Relaxed structures: Ca2SnO4

In Ca2SnO4, a fraction x of the O atoms was replaced by S. Every composition used one cell of 14 atoms with 8 of these sites, and the atoms and the lattice relaxed.

Ca2SnO4 (Pbam), relaxed in HSE06 (VASP):
{"group": "Pbam", "cell": {"a": 5.746, "b": 9.757, "c": 3.266}, "sites": [["Ca", "4g", 0.0699, 0.3184, 0], ["O", "4g", 0.2268, 0.0476, 0], ["O", "4h", 0.1351, 0.8083, 0.5], ["Sn", "2b", 0, 0, 0.5]]}

Ca4Sn2S3O5 (Pm), relaxed in PBEsol (VASP):
{"group": "Pm", "cell": {"a": 6.628, "b": 3.465, "c": 10.822, "beta": 103.97}, "sites": [["Ca", "1a", 0.0134, 0, 0.729], ["Ca", "1a", 0.019, 0, 0.2969], ["Ca", "1a", 0.4139, 0, 0.1868], ["Ca", "1a", 0.5858, 0, 0.7878], ["O", "1a", 0.1632, 0, 0.9666], ["O", "1a", 0.3533, 0, 0.4009], ["O", "1a", 0.6826, 0, 0.5978], ["O", "1b", 0.1669, 0.5, 0.1873], ["O", "1b", 0.8446, 0.5, 0.8113], ["S", "1a", 0.7374, 0, 0.0493], ["S", "1b", 0.2881, 0.5, 0.6565], ["S", "1b", 0.7172, 0.5, 0.3312], ["Sn", "1b", 0.5195, 0.5, 0.4966], ["Sn", "1b", 0.995, 0.5, 0.0018]]}

Ca4Sn2S3O5 (Pm), relaxed in r2SCAN (VASP):
{"group": "Pm", "cell": {"a": 6.662, "b": 3.478, "c": 10.907, "beta": 104.11}, "sites": [["Ca", "1a", 0.012, 0, 0.7281], ["Ca", "1a", 0.019, 0, 0.2959], ["Ca", "1a", 0.4161, 0, 0.1874], ["Ca", "1a", 0.5858, 0, 0.7878], ["O", "1a", 0.1613, 0, 0.9668], ["O", "1a", 0.354, 0, 0.4017], ["O", "1a", 0.6792, 0, 0.5973], ["O", "1b", 0.1667, 0.5, 0.1851], ["O", "1b", 0.8459, 0.5, 0.8128], ["S", "1a", 0.7386, 0, 0.0482], ["S", "1b", 0.2875, 0.5, 0.6556], ["S", "1b", 0.7195, 0.5, 0.3354], ["Sn", "1b", 0.5181, 0.5, 0.4968], ["Sn", "1b", 0.9965, 0.5, 0.0012]]}

Ca2SnS2O2 (Pbam), relaxed in PBEsol (VASP):
{"group": "Pbam", "cell": {"a": 5.894, "b": 12.056, "c": 3.504}, "sites": [["Ca", "4g", 0.0293, 0.3563, 0], ["O", "4g", 0.2353, 0.0208, 0], ["S", "4h", 0.1311, 0.8074, 0.5], ["Sn", "2b", 0, 0, 0.5]]}

Ca2SnS2O2 (Pbam), relaxed in r2SCAN (VASP):
{"group": "Pbam", "cell": {"a": 5.932, "b": 12.166, "c": 3.514}, "sites": [["Ca", "4g", 0.0289, 0.3562, 0], ["O", "4g", 0.2331, 0.0213, 0], ["S", "4h", 0.1291, 0.8092, 0.5], ["Sn", "2b", 0, 0, 0.5]]}

Ca2SnS3O (Pmc21), unstable to distortion according to a learned potential, relaxed in PBEsol (VASP):
{"group": "Pmc2_1", "cell": {"a": 3.714, "b": 6.578, "c": 11.414}, "sites": [["Ca", "2a", 0, 0.1935, 0.8374], ["Ca", "2a", 0, 0.3207, 0.1561], ["O", "2a", 0, 0.4981, 0.9685], ["S", "2a", 0, 0.0386, 0.5474], ["S", "2b", 0.5, 0.1246, 0.2978], ["S", "2b", 0.5, 0.3953, 0.7022], ["Sn", "2b", 0.5, 0.2955, 0.4907]]}

Ca2SnS3O (Pmc21), unstable to distortion according to a learned potential, relaxed in r2SCAN (VASP):
{"group": "Pmc2_1", "cell": {"a": 3.724, "b": 6.611, "c": 11.643}, "sites": [["Ca", "2a", 0, 0.195, 0.8381], ["Ca", "2a", 0, 0.3209, 0.1569], ["O", "2a", 0, 0.4962, 0.4695], ["S", "2a", 0, 0.0344, 0.5446], ["S", "2b", 0.5, 0.1278, 0.3005], ["S", "2b", 0.5, 0.3915, 0.6991], ["Sn", "2b", 0.5, 0.2923, 0.4913]]}

Ca2SnS4 (Pbam), relaxed in HSE06 (VASP):
{"group": "Pbam", "cell": {"a": 7.078, "b": 11.438, "c": 3.945}, "sites": [["Ca", "4g", 0.0929, 0.3154, 0], ["S", "4g", 0.2335, 0.0507, 0], ["S", "4h", 0.1249, 0.7979, 0.5], ["Sn", "2b", 0, 0, 0.5]]}

Ca2SnS4 (Pbam), relaxed in PBEsol (VASP):
{"group": "Pbam", "cell": {"a": 7.044, "b": 11.243, "c": 3.931}, "sites": [["Ca", "4g", 0.0942, 0.3156, 0], ["S", "4g", 0.2354, 0.0529, 0], ["S", "4h", 0.1267, 0.7939, 0.5], ["Sn", "2b", 0, 0, 0.5]]}
